Relaxed structures: MgZnSn4O10

In MgZnSn4O10, every Mg atom was replaced by Cu or Cd. Each began in the structure of MgZnSn4O10, and the atoms and the lattice relaxed within its symmetry.

CuZnSn4O10 (Amm2), spin-polarized, relaxed in PBEsol (VASP):
{"group": "Amm2", "cell": {"a": 10.157, "b": 3.999, "c": 10.369}, "sites": [["Cu", "2b", 0.5, 0, 0.1783], ["O", "2a", 0, 0, 0.2284], ["O", "2b", 0.5, 0, 0.7775], ["O", "4c", 0.1374, 0, 0.9495], ["O", "4c", 0.187, 0, 0.6941], ["O", "4c", 0.3146, 0, 0.304], ["O", "4c", 0.3662, 0, 0.0519], ["Sn", "4c", 0.1839, 0, 0.1383], ["Sn", "4c", 0.3195, 0, 0.8621], ["Zn", "2a", 0, 0, 0.8159]]}

CdZnSn4O10 (Amm2), relaxed in PBEsol (VASP):
{"group": "Amm2", "cell": {"a": 10.524, "b": 3.95, "c": 10.551}, "sites": [["Cd", "2b", 0.5, 0, 0.1876], ["O", "2a", 0, 0, 0.2225], ["O", "2b", 0.5, 0, 0.7961], ["O", "4c", 0.1316, 0, 0.9472], ["O", "4c", 0.1853, 0, 0.693], ["O", "4c", 0.2998, 0, 0.3048], ["O", "4c", 0.3528, 0, 0.0473], ["Sn", "4c", 0.1781, 0, 0.1334], ["Sn", "4c", 0.3089, 0, 0.8633], ["Zn", "2a", 0, 0, 0.8157]]}

CdZnSn4O10 (Amm2), held on the lattice of MgZnSn4O10, relaxed in r2SCAN (VASP):
{"group": "Amm2", "cell": {"a": 10.255, "b": 3.944, "c": 10.342}, "sites": [["Cd", "2b", 0.5, 0, 0.1914], ["O", "2a", 0, 0, 0.2252], ["O", "2b", 0.5, 0, 0.7958], ["O", "4c", 0.1295, 0, 0.9473], ["O", "4c", 0.1866, 0, 0.689], ["O", "4c", 0.2975, 0, 0.3086], ["O", "4c", 0.355, 0, 0.0469], ["Sn", "4c", 0.1782, 0, 0.1339], ["Sn", "4c", 0.3085, 0, 0.8623], ["Zn", "2a", 0, 0, 0.8117]]}

CdZnSn4O10 (Amm2), held on the lattice of MgZnSn4O10, relaxed in PBEsol (VASP):
{"group": "Amm2", "cell": {"a": 10.251, "b": 3.953, "c": 10.379}, "sites": [["Cd", "2b", 0.5, 0, 0.1917], ["O", "2a", 0, 0, 0.2262], ["O", "2b", 0.5, 0, 0.7942], ["O", "4c", 0.1291, 0, 0.9472], ["O", "4c", 0.1852, 0, 0.6904], ["O", "4c", 0.2981, 0, 0.3075], ["O", "4c", 0.3556, 0, 0.0471], ["Sn", "4c", 0.1782, 0, 0.1336], ["Sn", "4c", 0.3085, 0, 0.8626], ["Zn", "2a", 0, 0, 0.8109]]}
